Relaxed structures: Pb3Si5

Biaxial strain was applied to Pb3Si5 in the (001) plane. Positive strain is tensile. Indices refer to the conventional cell of the ordered crystal (Pmm2). The atoms and the rest of the lattice relaxed, so that the only stress is the imposed one.

Pb3Si5 (Pmm2), relaxed in r2SCAN+rVV10 (our DFT code):
{"group": "Pmm2", "cell": {"a": 4.043, "b": 4.226, "c": 12.424}, "sites": [["Pb", "1a", 0, 0, 0.2701], ["Pb", "1c", 0.5, 0, 0.0974], ["Pb", "1c", 0.5, 0, 0.6313], ["Si", "1a", 0, 0, 0.7668], ["Si", "1b", 0, 0.5, 0.3995], ["Si", "1b", 0, 0.5, 0.8646], ["Si", "1d", 0.5, 0.5, 0.5018], ["Si", "1d", 0.5, 0.5, 0.9685]]}

Pb3Si5 (Pmm2), relaxed in PBE (CP2K):
{"group": "Pmm2", "cell": {"a": 4.06, "b": 4.288, "c": 12.608}, "sites": [["Pb", "1a", 0, 0, 0.272], ["Pb", "1c", 0.5, 0, 0.0949], ["Pb", "1c", 0.5, 0, 0.6319], ["Si", "1a", 0, 0, 0.7671], ["Si", "1b", 0, 0.5, 0.401], ["Si", "1b", 0, 0.5, 0.8632], ["Si", "1d", 0.5, 0.5, 0.5033], ["Si", "1d", 0.5, 0.5, 0.9666]]}

Pb3Si5 (Pmm2), -2% biaxial strain in the (001) plane, relaxed in r2SCAN (our DFT code):
{"group": "Pmm2", "cell": {"a": 3.976, "b": 4.159, "c": 12.801}, "sites": [["Pb", "1a", 0, 0, 0.2727], ["Pb", "1c", 0.5, 0, 0.0953], ["Pb", "1c", 0.5, 0, 0.6317], ["Si", "1a", 0, 0, 0.7661], ["Si", "1b", 0, 0.5, 0.4023], ["Si", "1b", 0, 0.5, 0.8635], ["Si", "1d", 0.5, 0.5, 0.5025], ["Si", "1d", 0.5, 0.5, 0.966]]}

Pb3Si5 (Pmm2), -2% biaxial strain in the (001) plane, relaxed in PBEsol (our DFT code):
{"group": "Pmm2", "cell": {"a": 3.901, "b": 4.16, "c": 12.885}, "sites": [["Pb", "1a", 0, 0, 0.2749], ["Pb", "1c", 0.5, 0, 0.0921], ["Pb", "1c", 0.5, 0, 0.6314], ["Si", "1a", 0, 0, 0.7674], ["Si", "1b", 0, 0.5, 0.4037], ["Si", "1b", 0, 0.5, 0.862], ["Si", "1d", 0.5, 0.5, 0.5041], ["Si", "1d", 0.5, 0.5, 0.9644]]}

Pb3Si5 (Pmm2), -2% biaxial strain in the (001) plane, relaxed in PBE (CP2K):
{"group": "Pmm2", "cell": {"a": 3.98, "b": 4.201, "c": 12.935}, "sites": [["Pb", "1a", 0, 0, 0.2747], ["Pb", "1c", 0.5, 0, 0.0926], ["Pb", "1c", 0.5, 0, 0.6322], ["Si", "1a", 0, 0, 0.7662], ["Si", "1b", 0, 0.5, 0.404], ["Si", "1b", 0, 0.5, 0.8622], ["Si", "1d", 0.5, 0.5, 0.504], ["Si", "1d", 0.5, 0.5, 0.9641]]}

Pb3Si5 (Pmm2), -1% biaxial strain in the (001) plane, relaxed in r2SCAN (our DFT code):
{"group": "Pmm2", "cell": {"a": 4.017, "b": 4.201, "c": 12.621}, "sites": [["Pb", "1a", 0, 0, 0.2712], ["Pb", "1c", 0.5, 0, 0.0966], ["Pb", "1c", 0.5, 0, 0.6314], ["Si", "1a", 0, 0, 0.7663], ["Si", "1b", 0, 0.5, 0.4007], ["Si", "1b", 0, 0.5, 0.8641], ["Si", "1d", 0.5, 0.5, 0.5021], ["Si", "1d", 0.5, 0.5, 0.9675]]}

Pb3Si5 (Pmm2), -1% biaxial strain in the (001) plane, relaxed in PBEsol (our DFT code):
{"group": "Pmm2", "cell": {"a": 3.941, "b": 4.202, "c": 12.724}, "sites": [["Pb", "1a", 0, 0, 0.2745], ["Pb", "1c", 0.5, 0, 0.0926], ["Pb", "1c", 0.5, 0, 0.6315], ["Si", "1a", 0, 0, 0.7676], ["Si", "1b", 0, 0.5, 0.4027], ["Si", "1b", 0, 0.5, 0.862], ["Si", "1d", 0.5, 0.5, 0.504], ["Si", "1d", 0.5, 0.5, 0.965]]}

Pb3Si5 (Pmm2), -1% biaxial strain in the (001) plane, relaxed in PBE (CP2K):
{"group": "Pmm2", "cell": {"a": 4.02, "b": 4.244, "c": 12.777}, "sites": [["Pb", "1a", 0, 0, 0.2736], ["Pb", "1c", 0.5, 0, 0.0937], ["Pb", "1c", 0.5, 0, 0.632], ["Si", "1a", 0, 0, 0.7666], ["Si", "1b", 0, 0.5, 0.4026], ["Si", "1b", 0, 0.5, 0.8626], ["Si", "1d", 0.5, 0.5, 0.5037], ["Si", "1d", 0.5, 0.5, 0.9652]]}

Pb3Si5 (Pmm2), +1% biaxial strain in the (001) plane, relaxed in r2SCAN (our DFT code):
{"group": "Pmm2", "cell": {"a": 4.098, "b": 4.286, "c": 12.35}, "sites": [["Pb", "1a", 0, 0, 0.27], ["Pb", "1c", 0.5, 0, 0.0972], ["Pb", "1c", 0.5, 0, 0.6315], ["Si", "1a", 0, 0, 0.7668], ["Si", "1b", 0, 0.5, 0.3993], ["Si", "1b", 0, 0.5, 0.8645], ["Si", "1d", 0.5, 0.5, 0.5022], ["Si", "1d", 0.5, 0.5, 0.9684]]}

Pb3Si5 (Pmm2), +1% biaxial strain in the (001) plane, relaxed in PBEsol (our DFT code):
{"group": "Pmm2", "cell": {"a": 4.021, "b": 4.287, "c": 12.419}, "sites": [["Pb", "1a", 0, 0, 0.273], ["Pb", "1c", 0.5, 0, 0.0937], ["Pb", "1c", 0.5, 0, 0.6315], ["Si", "1a", 0, 0, 0.7684], ["Si", "1b", 0, 0.5, 0.4008], ["Si", "1b", 0, 0.5, 0.8624], ["Si", "1d", 0.5, 0.5, 0.5038], ["Si", "1d", 0.5, 0.5, 0.9665]]}

Pb3Si5 (Pmm2), +1% biaxial strain in the (001) plane, relaxed in PBE (CP2K):
{"group": "Pmm2", "cell": {"a": 4.102, "b": 4.33, "c": 12.456}, "sites": [["Pb", "1a", 0, 0, 0.2708], ["Pb", "1c", 0.5, 0, 0.0958], ["Pb", "1c", 0.5, 0, 0.6319], ["Si", "1a", 0, 0, 0.7675], ["Si", "1b", 0, 0.5, 0.3999], ["Si", "1b", 0, 0.5, 0.8636], ["Si", "1d", 0.5, 0.5, 0.503], ["Si", "1d", 0.5, 0.5, 0.9675]]}

Pb3Si5 (Pmm2), +2% biaxial strain in the (001) plane, relaxed in r2SCAN (our DFT code):
{"group": "Pmm2", "cell": {"a": 4.138, "b": 4.329, "c": 12.23}, "sites": [["Pb", "1a", 0, 0, 0.2698], ["Pb", "1c", 0.5, 0, 0.097], ["Pb", "1c", 0.5, 0, 0.6318], ["Si", "1a", 0, 0, 0.7672], ["Si", "1b", 0, 0.5, 0.3991], ["Si", "1b", 0, 0.5, 0.8643], ["Si", "1d", 0.5, 0.5, 0.5024], ["Si", "1d", 0.5, 0.5, 0.9684]]}

Pb3Si5 (Pmm2), +2% biaxial strain in the (001) plane, relaxed in PBEsol (our DFT code):
{"group": "Pmm2", "cell": {"a": 4.06, "b": 4.33, "c": 12.266}, "sites": [["Pb", "1a", 0, 0, 0.2721], ["Pb", "1c", 0.5, 0, 0.094], ["Pb", "1c", 0.5, 0, 0.6316], ["Si", "1a", 0, 0, 0.7689], ["Si", "1b", 0, 0.5, 0.4], ["Si", "1b", 0, 0.5, 0.8626], ["Si", "1d", 0.5, 0.5, 0.5037], ["Si", "1d", 0.5, 0.5, 0.9671]]}

Pb3Si5 (Pmm2), +2% biaxial strain in the (001) plane, relaxed in r2SCAN+rVV10 (our DFT code):
{"group": "Pmm2", "cell": {"a": 4.124, "b": 4.309, "c": 12.174}, "sites": [["Pb", "1a", 0, 0, 0.2696], ["Pb", "1c", 0.5, 0, 0.0973], ["Pb", "1c", 0.5, 0, 0.6317], ["Si", "1a", 0, 0, 0.7673], ["Si", "1b", 0, 0.5, 0.3988], ["Si", "1b", 0, 0.5, 0.8644], ["Si", "1d", 0.5, 0.5, 0.5022], ["Si", "1d", 0.5, 0.5, 0.9686]]}

Pb3Si5 (Pmm2), +2% biaxial strain in the (001) plane, relaxed in PBE (CP2K):
{"group": "Pmm2", "cell": {"a": 4.142, "b": 4.373, "c": 12.318}, "sites": [["Pb", "1a", 0, 0, 0.2699], ["Pb", "1c", 0.5, 0, 0.0962], ["Pb", "1c", 0.5, 0, 0.6321], ["Si", "1a", 0, 0, 0.7679], ["Si", "1b", 0, 0.5, 0.3991], ["Si", "1b", 0, 0.5, 0.8637], ["Si", "1d", 0.5, 0.5, 0.503], ["Si", "1d", 0.5, 0.5, 0.968]]}

Pb3Si5 (Pmm2), +2% biaxial strain in the (001) plane, other dimensions held, relaxed in r2SCAN (our DFT code):
{"group": "Pmm2", "cell": {"a": 4.138, "b": 4.329, "c": 12.475}, "sites": [["Pb", "1a", 0, 0, 0.2702], ["Pb", "1c", 0.5, 0, 0.0969], ["Pb", "1c", 0.5, 0, 0.6317], ["Si", "1a", 0, 0, 0.7664], ["Si", "1b", 0, 0.5, 0.3997], ["Si", "1b", 0, 0.5, 0.8643], ["Si", "1d", 0.5, 0.5, 0.5025], ["Si", "1d", 0.5, 0.5, 0.9681]]}

Pb3Si5 (Pmm2), +2% biaxial strain in the (001) plane, other dimensions held, relaxed in PBEsol (our DFT code):
{"group": "Pmm2", "cell": {"a": 4.06, "b": 4.33, "c": 12.576}, "sites": [["Pb", "1a", 0, 0, 0.2734], ["Pb", "1c", 0.5, 0, 0.0932], ["Pb", "1c", 0.5, 0, 0.6318], ["Si", "1a", 0, 0, 0.7678], ["Si", "1b", 0, 0.5, 0.4015], ["Si", "1b", 0, 0.5, 0.8623], ["Si", "1d", 0.5, 0.5, 0.5041], ["Si", "1d", 0.5, 0.5, 0.9659]]}

Pb3Si5 (Pmm2), +2% biaxial strain in the (001) plane, other dimensions held, relaxed in PBE (CP2K):
{"group": "Pmm2", "cell": {"a": 4.142, "b": 4.373, "c": 12.604}, "sites": [["Pb", "1a", 0, 0, 0.2715], ["Pb", "1c", 0.5, 0, 0.0951], ["Pb", "1c", 0.5, 0, 0.6322], ["Si", "1a", 0, 0, 0.767], ["Si", "1b", 0, 0.5, 0.4008], ["Si", "1b", 0, 0.5, 0.8633], ["Si", "1d", 0.5, 0.5, 0.5035], ["Si", "1d", 0.5, 0.5, 0.9667]]}
